Crystal record: Ta2W3Nb (Cmm2)

Ta2W3Nb was built from Ta2W3Mo (Cmm2; itself made from W by substitution) by replacing Mo by Nb.

Method
We optimised the atoms and lattice with plane-wave PBEsol in GPAW, keeping the symmetry. For comparison we relaxed it with the machine-learned potential MACE-MPA-0.

Computing times, on virtual CPUs of a shared server
Method | k-points | One run
PBEsol (GPAW) | 15×15×3 | 2.5 min on 4 CPUs
LAK (VASP) | 15×15×3 | not given
MACE-MPA-0 | n/a | under 1 s on 1 CPU
One run is the wall time to compute the 6-atom cell from scratch, at fixed geometry with those k-points, plus any analysis of its bands, orbitals and charges, which differs between methods.

The density of states is a broadened average over interpolated bands, and can be 20% or more from the value at the Fermi level itself.

Structure
The crystal is orthorhombic (Cmm2). Its primitive cell in POSCAR format:
Ta2W3Nb
1.0
1.5953 -2.2795 0
1.5953 2.2795 0
0 0 13.653
Nb Ta W
1 2 3
Direct
0.5 0.5 0.1592
0 0 0.3337
0.5 0.5 0.5072
0 0 0.993
0 0 0.6734
0.5 0.5 0.8334

Properties
Formation energy (eV/atom): PBEsol gives −0.028, MACE-MPA-0 gives −0.023
Volume per atom (Å³): PBEsol gives 16.55, MACE-MPA-0 gives 17.15
Bulk modulus (GPa): MACE-MPA-0 gives 265
Density of states at E_F (states/eV per atom): PBEsol gives 0.73

It has no band gap in PBEsol, and the states at the Fermi level are mainly Ta d and W d.

Stability
At 0 K, MACE-MPA-0 finds no imaginary vibration in a supercell of 24 atoms.